Trigonal IrCu from first principles

This crystal was built from IrCo (P3m1; itself made from Co by substitution) by replacing Co by Cu.

Method
We optimised the atoms and lattice with plane-wave PBEsol in VASP, keeping the symmetry. For comparison we relaxed it with the machine-learned potential MACE-MPA-0.

Computing times, on virtual CPUs of a shared server
Method | k-points | One run
PBEsol (VASP) | 18×18×5 | 84 s on 1 CPU
r2SCAN (VASP) | 18×18×5 | 6.1 min on 1 CPU
MACE-MPA-0 | n/a | under 1 s on 1 CPU
One run is the wall time to compute the 4-atom cell from scratch, at fixed geometry with those k-points, plus any analysis of its bands, orbitals and charges, which differs between methods.

The plasma energy is the unscreened one, from the bands' slopes on the Fermi surface, which was sampled on a fine grid of its own, and not on the k-mesh. It is not the plasmon's energy, which is shifted by transitions between bands. Among metals that have been measured, Drude fits to optical data mostly come within 10% of such values for simple and noble metals. They are up to about 40% lower for transition metals and their compounds, and lower still for strongly correlated ones. The mean over directions is a root mean square. Spin-orbit coupling can matter with Ir: in tests on metals with 5d elements, it lowered the plasma energy by 5% typically and 17% at most. The product ρλ of resistivity and mean free path follows from the Fermi surface alone, which was sampled on a fine grid of its own, and not on the k-mesh. It assumes one mean free path λ for all electrons, and gives neither ρ nor λ by itself. The smaller it is, the less resistivity a thin film's or wire's surfaces add. As a guide to real films it is rough: among metals that have been measured, fits to resistivity against thickness match it for some, and are larger for most, at times tenfold. The mean over directions is a harmonic one. Spin-orbit coupling can matter with Ir: in tests on W and Pt, it raised ρλ by 10 to 25%.

Properties
Property | PBEsol | MACE-MPA-0
Formation energy (eV/atom) | 0.096 | 0.088
Volume per atom (Å³) | 13.02 | 13.47
Drude plasma energy (mean over directions), in eV | 6.06 | n/a
Resistivity times mean free path, ρλ (mean over directions), in 10⁻¹⁶ Ω m² | 7.34 | n/a

It has no band gap in PBEsol, and the states at the Fermi level are mainly Ir d.

Stability
At 0 K, PBEsol finds no imaginary vibration at the zone centre. In PBEsol it is unstable against its elements.

Structure
Trigonal, P3m1 (No. 156), with a = 2.667 Å, c = 8.455 Å
Cu 1a (0, 0, 0.508), 1c (2/3, 1/3, 0.742)
Ir 1a (0, 0, 0.995), 1b (1/3, 2/3, 0.255)